Relaxed structures: Ga5AlAs5Sb

In Ga5AlAs5Sb, every As atom was replaced by N or P. Each began in the structure of Ga5AlAs5Sb, and the atoms and the lattice relaxed within its symmetry.

Ga5AlP5Sb (P3m1), held on the lattice of Ga5AlAs5Sb, relaxed in PBEsol:
{"group": "P3m1", "cell": {"a": 4.045, "c": 20.034}, "sites": [["Al", "1b", "1/3", "2/3", 0.3302], ["Ga", "1b", "1/3", "2/3", 0.008], ["Ga", "1b", "1/3", "2/3", 0.653], ["Ga", "1c", "2/3", "1/3", 0.1693], ["Ga", "1c", "2/3", "1/3", 0.492], ["Ga", "1c", "2/3", "1/3", 0.8478], ["P", "1b", "1/3", "2/3", 0.1299], ["P", "1b", "1/3", "2/3", 0.4527], ["P", "1c", "2/3", "1/3", 0.2913], ["P", "1c", "2/3", "1/3", 0.6146], ["P", "1c", "2/3", "1/3", 0.9684], ["Sb", "1b", "1/3", "2/3", 0.7908]]}
